Computed properties of CuAgB2S4 (I-4)

CuAgB2S4 was built from CuBS2 (I-42d) by replacing 50% of the Cu by Ag in an ordered pattern.

How was it computed?
r2SCAN: meta-GGA DFT (our DFT code), gave the structure
HSE06: hybrid DFT (VASP), at the r2SCAN geometry
PBEsol: plane-wave DFT (our DFT code), relaxed for itself

Computing times, on virtual CPUs of a shared AMD EPYC server
Method | k-points | One run
r2SCAN (our DFT code) | 7×7×7 | 55 s on 1 CPU
PBEsol (our DFT code) | 7×7×7 | 27 s on 1 CPU
r2SCAN+D4 (our DFT code) | 7×7×7 | 26 s on 1 CPU
TASK (GPAW) | 7×7×7 | not given
HSE06 (VASP) | 4×4×4 | not given
DD-RSH-CAM (VASP) | 4×4×4 | not given
HSE06+BSE (VASP) | 8×8×8 | not given
One run is the wall time to compute the 8-atom cell from scratch, at fixed geometry with those k-points, plus any analysis of its bands, orbitals and charges, which differs between methods. One run of DD-RSH-CAM (VASP) leaves out the run for its permittivity. The time of a method with +BSE in its name includes its semilocal bands and screening, but not the run whose gap it borrows.

The formation energy's elemental references include the S8 molecule.

Where are the atoms?
The crystal is tetragonal (I-4). Its primitive cell in POSCAR format:
CuAgB2S4
1.0
-2.6138 2.6138 4.4348
2.6138 -2.6138 4.4348
2.6138 2.6138 -4.4348
B S Ag Cu
2 4 1 1
Direct
0.25 0.75 0.5
0.5 0.5 0
0.5596 0.6427 0.4399
0.3573 0.7972 0.9168
0.2028 0.1197 0.5601
0.8803 0.4404 0.0832
0.75 0.25 0.5
0 0 0

Cu has 4 S at 2.34 Å; Ag has 4 S at 2.46 Å; B has 4 S at 1.94 to 1.96 Å.

What does the calculation predict?
Property | r2SCAN | HSE06 | PBEsol
Band gap (eV) | 2.16 | 2.96 | 1.82
Formation energy (eV/atom) | −0.372 | n/a | −0.334
Volume per atom (Å³) | 15.15 | n/a | 14.75
Mean static permittivity | 9.3 | n/a | 9.9
Bulk modulus (GPa) | n/a | n/a | 116
Harmonic-mean electron mass (m_e) | 0.524 | n/a | 0.580

In r2SCAN the gap is indirect; the valence edge is mainly S p and Cu d. Excitons were added by the Bethe-Salpeter equation (HSE06+BSE, in VASP), on r2SCAN bands moved rigidly to the gap of HSE06. The equation's k-mesh and limited bands can put its refractive index 5% off, or 10% near the absorption edge. HSE06's gap is often 1 to 3 eV too narrow in a wide-gap crystal, and about 1 eV in a thin film, which puts the excitons too low by as much, and an index up to 15% too high. In HSE06+BSE, the mean refractive index at 589 nm is 2.87.

What is known of its stability?
At 0 K, r2SCAN finds no imaginary vibration at the zone centre. Its r2SCAN energy of mixing from CuBS2 and AgBS2 in the I-42d structure is +35 meV/atom.